Relaxed structures: Rh3Si

In Rh3Si, one Si atom in 8 was replaced by Al or In. All runs used one cell of 32 atoms, in which the atoms and the lattice relaxed.

Rh3Si (I4/mcm), relaxed in HISS:
{"group": "I4/mcm", "cell": {"a": 5.131, "c": 7.883}, "sites": [["Rh", "4a", 0, 0, 0.25], ["Rh", "8h", 0.1836, 0.3164, 0], ["Si", "4b", 0, 0.5, 0.25]]}

Rh3Si (I4/mcm), relaxed in HSE06:
{"group": "I4/mcm", "cell": {"a": 5.146, "c": 7.927}, "sites": [["Rh", "4a", 0, 0, 0.25], ["Rh", "8h", 0.1839, 0.3161, 0], ["Si", "4b", 0, 0.5, 0.25]]}

Al substituting for Si in Rh3Si (I4/mcm), 1 in 8, relaxed in r2SCAN:
{"group": "I-4m2", "cell": {"a": 7.318, "c": 15.989}, "sites": [["Al", "2b", 0, 0, 0.5], ["Rh", "8g", 0.2456, 0.2456, 0], ["Rh", "8h", 0.2467, 0.2533, 0.25], ["Rh", "8i", 0, 0.185, 0.1254], ["Rh", "8i", 0, 0.1873, 0.6283], ["Rh", "8i", 0, 0.3147, 0.3767], ["Rh", "8i", 0, 0.3154, 0.8738], ["Si", "2a", 0, 0, 0], ["Si", "2c", 0, 0.5, 0.25], ["Si", "2d", 0, 0.5, 0.75], ["Si", "4e", 0, 0, 0.2494], ["Si", "4f", 0, 0.5, 0.5011]]}

Al substituting for Si in Rh3Si (I4/mcm), 1 in 8, relaxed in PBEsol:
{"group": "I-4m2", "cell": {"a": 7.273, "c": 15.976}, "sites": [["Al", "2b", 0, 0, 0.5], ["Rh", "8g", 0.2458, 0.2458, 0], ["Rh", "8h", 0.2473, 0.2527, 0.25], ["Rh", "8i", 0, 0.1859, 0.1255], ["Rh", "8i", 0, 0.1881, 0.628], ["Rh", "8i", 0, 0.3137, 0.3764], ["Rh", "8i", 0, 0.3143, 0.8739], ["Si", "2a", 0, 0, 0], ["Si", "2c", 0, 0.5, 0.25], ["Si", "2d", 0, 0.5, 0.75], ["Si", "4e", 0, 0, 0.2495], ["Si", "4f", 0, 0.5, 0.5009]]}

Al substituting for Si in Rh3Si (I4/mcm), 1 in 8, relaxed in r2SCAN+SOC:
{"group": "I-4m2", "cell": {"a": 7.32, "c": 15.986}, "sites": [["Al", "2b", 0, 0, 0.5], ["Rh", "8g", 0.2457, 0.2457, 0], ["Rh", "8h", 0.2468, 0.2532, 0.25], ["Rh", "8i", 0, 0.185, 0.1254], ["Rh", "8i", 0, 0.1871, 0.6283], ["Rh", "8i", 0, 0.3147, 0.3766], ["Rh", "8i", 0, 0.3154, 0.8738], ["Si", "2a", 0, 0, 0], ["Si", "2c", 0, 0.5, 0.25], ["Si", "2d", 0, 0.5, 0.75], ["Si", "4e", 0, 0, 0.2494], ["Si", "4f", 0, 0.5, 0.501]]}

Al substituting for Si in Rh3Si (I4/mcm), 1 in 8, relaxed in HISS:
{"group": "I-4m2", "cell": {"a": 7.251, "c": 15.855}, "sites": [["Al", "2b", 0, 0, 0.5], ["Rh", "8g", 0.2455, 0.2455, 0], ["Rh", "8h", 0.2477, 0.2523, 0.25], ["Rh", "8i", 0, 0.1845, 0.1251], ["Rh", "8i", 0, 0.1869, 0.6283], ["Rh", "8i", 0, 0.3152, 0.3759], ["Rh", "8i", 0, 0.3168, 0.8739], ["Si", "2a", 0, 0, 0], ["Si", "2c", 0, 0.5, 0.25], ["Si", "2d", 0, 0.5, 0.75], ["Si", "4e", 0, 0, 0.2492], ["Si", "4f", 0, 0.5, 0.5003]]}

Al substituting for Si in Rh3Si (I4/mcm), 1 in 8, relaxed in HSE06:
{"group": "I-4m2", "cell": {"a": 7.274, "c": 15.935}, "sites": [["Al", "2b", 0, 0, 0.5], ["Rh", "8g", 0.2456, 0.2456, 0], ["Rh", "8h", 0.2475, 0.2525, 0.25], ["Rh", "8i", 0, 0.1846, 0.1252], ["Rh", "8i", 0, 0.187, 0.6282], ["Rh", "8i", 0, 0.3152, 0.3761], ["Rh", "8i", 0, 0.3163, 0.8739], ["Si", "2a", 0, 0, 0], ["Si", "2c", 0, 0.5, 0.25], ["Si", "2d", 0, 0.5, 0.75], ["Si", "4e", 0, 0, 0.2494], ["Si", "4f", 0, 0.5, 0.5005]]}

In substituting for Si in Rh3Si (I4/mcm), 1 in 8, relaxed in r2SCAN:
{"group": "I-4m2", "cell": {"a": 7.332, "c": 16.187}, "sites": [["In", "2b", 0, 0, 0.5], ["Rh", "8g", 0.2363, 0.2363, 0], ["Rh", "8h", 0.2428, 0.2572, 0.25], ["Rh", "8i", 0, 0.1856, 0.1264], ["Rh", "8i", 0, 0.1905, 0.6351], ["Rh", "8i", 0, 0.3148, 0.872], ["Rh", "8i", 0, 0.3157, 0.3775], ["Si", "2a", 0, 0, 0], ["Si", "2c", 0, 0.5, 0.25], ["Si", "2d", 0, 0.5, 0.75], ["Si", "4e", 0, 0, 0.2471], ["Si", "4f", 0, 0.5, 0.5024]]}

In substituting for Si in Rh3Si (I4/mcm), 1 in 8, relaxed in PBEsol:
{"group": "I-4m2", "cell": {"a": 7.289, "c": 16.155}, "sites": [["In", "2b", 0, 0, 0.5], ["Rh", "8g", 0.2373, 0.2373, 0], ["Rh", "8h", 0.2439, 0.2561, 0.25], ["Rh", "8i", 0, 0.1864, 0.1264], ["Rh", "8i", 0, 0.1914, 0.6343], ["Rh", "8i", 0, 0.3138, 0.8723], ["Rh", "8i", 0, 0.3148, 0.377], ["Si", "2a", 0, 0, 0], ["Si", "2c", 0, 0.5, 0.25], ["Si", "2d", 0, 0.5, 0.75], ["Si", "4e", 0, 0, 0.2474], ["Si", "4f", 0, 0.5, 0.5021]]}

In substituting for Si in Rh3Si (I4/mcm), 1 in 8, relaxed in r2SCAN+SOC:
{"group": "I-4m2", "cell": {"a": 7.333, "c": 16.186}, "sites": [["In", "2b", 0, 0, 0.5], ["Rh", "8g", 0.2365, 0.2365, 0], ["Rh", "8h", 0.2429, 0.2571, 0.25], ["Rh", "8i", 0, 0.1858, 0.1264], ["Rh", "8i", 0, 0.1903, 0.6351], ["Rh", "8i", 0, 0.3148, 0.872], ["Rh", "8i", 0, 0.3157, 0.3775], ["Si", "2a", 0, 0, 0], ["Si", "2c", 0, 0.5, 0.25], ["Si", "2d", 0, 0.5, 0.75], ["Si", "4e", 0, 0, 0.247], ["Si", "4f", 0, 0.5, 0.5024]]}

In substituting for Si in Rh3Si (I4/mcm), 1 in 8, relaxed in HISS:
{"group": "I-4m2", "cell": {"a": 7.265, "c": 16.057}, "sites": [["In", "2b", 0, 0, 0.5], ["Rh", "8g", 0.2366, 0.2366, 0], ["Rh", "8h", 0.2453, 0.2547, 0.25], ["Rh", "8i", 0, 0.185, 0.1262], ["Rh", "8i", 0, 0.1909, 0.6349], ["Rh", "8i", 0, 0.3164, 0.8724], ["Rh", "8i", 0, 0.3164, 0.3758], ["Si", "2a", 0, 0, 0], ["Si", "2c", 0, 0.5, 0.25], ["Si", "2d", 0, 0.5, 0.75], ["Si", "4e", 0, 0, 0.2472], ["Si", "4f", 0, 0.5, 0.5009]]}

In substituting for Si in Rh3Si (I4/mcm), 1 in 8, relaxed in HSE06:
{"group": "I-4m2", "cell": {"a": 7.289, "c": 16.133}, "sites": [["In", "2b", 0, 0, 0.5], ["Rh", "8g", 0.2364, 0.2364, 0], ["Rh", "8h", 0.2448, 0.2552, 0.25], ["Rh", "8i", 0, 0.1851, 0.1264], ["Rh", "8i", 0, 0.1909, 0.6349], ["Rh", "8i", 0, 0.3159, 0.8723], ["Rh", "8i", 0, 0.3163, 0.3761], ["Si", "2a", 0, 0, 0], ["Si", "2c", 0, 0.5, 0.25], ["Si", "2d", 0, 0.5, 0.75], ["Si", "4e", 0, 0, 0.2473], ["Si", "4f", 0, 0.5, 0.5012]]}
